Relaxed structures: YCrRh6

In YCrRh6, every Y atom was replaced by La or Lu. Each began in the structure of YCrRh6, and the atoms and the lattice relaxed within its symmetry.

YCrRh6 (P4/mmm), relaxed in r2SCAN (our DFT code):
{"group": "P4/mmm", "cell": {"a": 3.873, "c": 7.828}, "sites": [["Cr", "1b", 0, 0, 0.5], ["Rh", "1c", 0.5, 0.5, 0], ["Rh", "1d", 0.5, 0.5, 0.5], ["Rh", "4i", 0, 0.5, 0.277], ["Y", "1a", 0, 0, 0]]}

YCrRh6 (P4/mmm), relaxed in MS0 (VASP):
{"group": "P4/mmm", "cell": {"a": 3.864, "c": 7.786}, "sites": [["Cr", "1b", 0, 0, 0.5], ["Rh", "1c", 0.5, 0.5, 0], ["Rh", "1d", 0.5, 0.5, 0.5], ["Rh", "4i", 0, 0.5, 0.2761], ["Y", "1a", 0, 0, 0]]}

YCrRh6 (P4/mmm), relaxed in HSE06 (our DFT code):
{"group": "P4/mmm", "cell": {"a": 3.853, "c": 7.779}, "sites": [["Cr", "1b", 0, 0, 0.5], ["Rh", "1c", 0.5, 0.5, 0], ["Rh", "1d", 0.5, 0.5, 0.5], ["Rh", "4i", 0, 0.5, 0.2765], ["Y", "1a", 0, 0, 0]]}

LaCrRh6 (P4/mmm), relaxed in PBEsol (our DFT code):
{"group": "P4/mmm", "cell": {"a": 3.887, "c": 7.904}, "sites": [["Cr", "1b", 0, 0, 0.5], ["La", "1a", 0, 0, 0], ["Rh", "1c", 0.5, 0.5, 0], ["Rh", "1d", 0.5, 0.5, 0.5], ["Rh", "4i", 0, 0.5, 0.2825]]}

LaCrRh6 (P4/mmm), relaxed in MS0 (VASP):
{"group": "P4/mmm", "cell": {"a": 3.898, "c": 7.914}, "sites": [["Cr", "1b", 0, 0, 0.5], ["La", "1a", 0, 0, 0], ["Rh", "1c", 0.5, 0.5, 0], ["Rh", "1d", 0.5, 0.5, 0.5], ["Rh", "4i", 0, 0.5, 0.2825]]}

LaCrRh6 (P4/mmm), relaxed in HSE06 (our DFT code):
{"group": "P4/mmm", "cell": {"a": 3.893, "c": 7.942}, "sites": [["Cr", "1b", 0, 0, 0.5], ["La", "1a", 0, 0, 0], ["Rh", "1c", 0.5, 0.5, 0], ["Rh", "1d", 0.5, 0.5, 0.5], ["Rh", "4i", 0, 0.5, 0.2851]]}

LuCrRh6 (P4/mmm), relaxed in PBEsol (our DFT code):
{"group": "P4/mmm", "cell": {"a": 3.828, "c": 7.732}, "sites": [["Cr", "1b", 0, 0, 0.5], ["Lu", "1a", 0, 0, 0], ["Rh", "1c", 0.5, 0.5, 0], ["Rh", "1d", 0.5, 0.5, 0.5], ["Rh", "4i", 0, 0.5, 0.2722]]}

LuCrRh6 (P4/mmm), relaxed in LDA (VASP):
{"group": "P4/mmm", "cell": {"a": 3.8, "c": 7.676}, "sites": [["Cr", "1b", 0, 0, 0.5], ["Lu", "1a", 0, 0, 0], ["Rh", "1c", 0.5, 0.5, 0], ["Rh", "1d", 0.5, 0.5, 0.5], ["Rh", "4i", 0, 0.5, 0.2722]]}

LuCrRh6 (P4/mmm), relaxed in MS0 (VASP):
{"group": "P4/mmm", "cell": {"a": 3.84, "c": 7.735}, "sites": [["Cr", "1b", 0, 0, 0.5], ["Lu", "1a", 0, 0, 0], ["Rh", "1c", 0.5, 0.5, 0], ["Rh", "1d", 0.5, 0.5, 0.5], ["Rh", "4i", 0, 0.5, 0.272]]}

LuCrRh6 (P4/mmm), relaxed in HSE06 (our DFT code):
{"group": "P4/mmm", "cell": {"a": 3.836, "c": 7.743}, "sites": [["Cr", "1b", 0, 0, 0.5], ["Lu", "1a", 0, 0, 0], ["Rh", "1c", 0.5, 0.5, 0], ["Rh", "1d", 0.5, 0.5, 0.5], ["Rh", "4i", 0, 0.5, 0.2739]]}
